Relaxed structures: Co8Ge5Si3

One point defect at a time was put into Co8Ge5Si3: Si-on-Ge antisite (site 3 of 3); Co-on-Ge antisite (site 3 of 3). The perfect cell has 32 atoms. Its lattice was held, and the atoms relaxed.

A neutral Si-on-Ge antisite (site 3 of 3) in Co8Ge5Si3 (R3), 32-atom cell, relaxed in r2SCAN:
{"group": "R3", "cell": {"a": 6.359, "c": 31.341}, "sites": [["Co", "3a", 0, 0, 0.0384], ["Co", "3a", 0, 0, 0.2837], ["Co", "3a", 0, 0, 0.5367], ["Co", "3a", 0, 0, 0.7839], ["Co", "9b", 0.0174, 0.7558, 0.9054], ["Co", "9b", 0.0183, 0.762, 0.6535], ["Co", "9b", 0.0189, 0.7604, 0.4068], ["Co", "9b", 0.0244, 0.7624, 0.1532], ["Ge", "3a", 0, 0, 0.2101], ["Ge", "3a", 0, 0, 0.7105], ["Ge", "3a", 0, 0, 0.9604], ["Ge", "9b", 0.1041, 0.3911, 0.5126], ["Ge", "9b", 0.1057, 0.3922, 0.0136], ["Si", "3a", 0, 0, 0.4604], ["Si", "9b", 0.1086, 0.3987, 0.7638], ["Si", "9b", 0.1109, 0.3994, 0.2631]]}

A neutral Si-on-Ge antisite (site 3 of 3) in Co8Ge5Si3 (R3), 32-atom cell, relaxed in PBEsol:
{"group": "R3", "cell": {"a": 6.353, "c": 31.295}, "sites": [["Co", "3a", 0, 0, 0.2158], ["Co", "3a", 0, 0, 0.4632], ["Co", "3a", 0, 0, 0.716], ["Co", "3a", 0, 0, 0.9617], ["Co", "9b", 0.0897, 0.6853, 0.7613], ["Co", "9b", 0.094, 0.6864, 0.26], ["Co", "9b", 0.0959, 0.6861, 0.0132], ["Co", "9b", 0.0961, 0.6918, 0.5135], ["Ge", "3a", 0, 0, 0.0396], ["Ge", "3a", 0, 0, 0.2895], ["Ge", "3a", 0, 0, 0.7899], ["Ge", "9b", 0.046, 0.2751, 0.154], ["Ge", "9b", 0.0466, 0.2742, 0.6531], ["Si", "3a", 0, 0, 0.5395], ["Si", "9b", 0.0435, 0.2688, 0.9029], ["Si", "9b", 0.0447, 0.2681, 0.4036]]}

A neutral Si-on-Ge antisite (site 3 of 3) in Co8Ge5Si3 (R3), 32-atom cell, relaxed in r2SCAN+rVV10:
{"group": "R3", "cell": {"a": 6.343, "c": 31.259}, "sites": [["Co", "3a", 0, 0, 0.2159], ["Co", "3a", 0, 0, 0.4632], ["Co", "3a", 0, 0, 0.7161], ["Co", "3a", 0, 0, 0.9616], ["Co", "9b", 0.0899, 0.6853, 0.7613], ["Co", "9b", 0.0942, 0.6866, 0.26], ["Co", "9b", 0.0957, 0.6858, 0.0132], ["Co", "9b", 0.0959, 0.6916, 0.5134], ["Ge", "3a", 0, 0, 0.0396], ["Ge", "3a", 0, 0, 0.2894], ["Ge", "3a", 0, 0, 0.7899], ["Ge", "9b", 0.0461, 0.2754, 0.1541], ["Ge", "9b", 0.0465, 0.2743, 0.6531], ["Si", "3a", 0, 0, 0.5395], ["Si", "9b", 0.043, 0.268, 0.9029], ["Si", "9b", 0.0445, 0.2673, 0.4036]]}

A neutral Co-on-Ge antisite (site 3 of 3) in Co8Ge5Si3 (R3), 32-atom cell, spin-polarized, relaxed in r2SCAN:
{"group": "R3", "cell": {"a": 6.359, "c": 31.341}, "sites": [["Co", "3a", 0, 0, 0.0381], ["Co", "3a", 0, 0, 0.284], ["Co", "3a", 0, 0, 0.4643], ["Co", "3a", 0, 0, 0.5427], ["Co", "3a", 0, 0, 0.7829], ["Co", "9b", 0.0059, 0.7599, 0.1523], ["Co", "9b", 0.0186, 0.7613, 0.6535], ["Co", "9b", 0.0227, 0.7603, 0.905], ["Co", "9b", 0.0262, 0.7609, 0.4063], ["Ge", "3a", 0, 0, 0.2105], ["Ge", "3a", 0, 0, 0.7096], ["Ge", "3a", 0, 0, 0.9601], ["Ge", "9b", 0.104, 0.3778, 0.512], ["Ge", "9b", 0.1053, 0.3907, 0.013], ["Si", "9b", 0.0963, 0.3985, 0.7636], ["Si", "9b", 0.1102, 0.3998, 0.2636]]}

A neutral Co-on-Ge antisite (site 3 of 3) in Co8Ge5Si3 (R3), 32-atom cell, spin-polarized, relaxed in PBEsol:
{"group": "R3", "cell": {"a": 6.353, "c": 31.295}, "sites": [["Co", "3a", 0, 0, 0.2164], ["Co", "3a", 0, 0, 0.4579], ["Co", "3a", 0, 0, 0.5369], ["Co", "3a", 0, 0, 0.7159], ["Co", "3a", 0, 0, 0.9618], ["Co", "9b", 0.0913, 0.6921, 0.2611], ["Co", "9b", 0.0931, 0.6894, 0.7615], ["Co", "9b", 0.0942, 0.6852, 0.0132], ["Co", "9b", 0.0957, 0.6772, 0.5137], ["Ge", "3a", 0, 0, 0.0397], ["Ge", "3a", 0, 0, 0.2899], ["Ge", "3a", 0, 0, 0.7896], ["Ge", "9b", 0.044, 0.4373, 0.8221], ["Ge", "9b", 0.0476, 0.2756, 0.6532], ["Si", "9b", 0.0306, 0.2701, 0.9026], ["Si", "9b", 0.0436, 0.268, 0.4032]]}

A neutral Co-on-Ge antisite (site 3 of 3) in Co8Ge5Si3 (R3), 32-atom cell, spin-polarized, relaxed in r2SCAN+rVV10:
{"group": "R3", "cell": {"a": 6.343, "c": 31.259}, "sites": [["Co", "3a", 0, 0, 0.2169], ["Co", "3a", 0, 0, 0.4574], ["Co", "3a", 0, 0, 0.5358], ["Co", "3a", 0, 0, 0.7157], ["Co", "3a", 0, 0, 0.9619], ["Co", "9b", 0.0934, 0.6732, 0.5143], ["Co", "9b", 0.0938, 0.6906, 0.7617], ["Co", "9b", 0.0944, 0.6933, 0.2605], ["Co", "9b", 0.0947, 0.6862, 0.0132], ["Ge", "3a", 0, 0, 0.0399], ["Ge", "3a", 0, 0, 0.2904], ["Ge", "3a", 0, 0, 0.7893], ["Ge", "9b", 0.0447, 0.4371, 0.8213], ["Ge", "9b", 0.0475, 0.2758, 0.6537], ["Si", "9b", 0.031, 0.2683, 0.903], ["Si", "9b", 0.0434, 0.267, 0.4031]]}
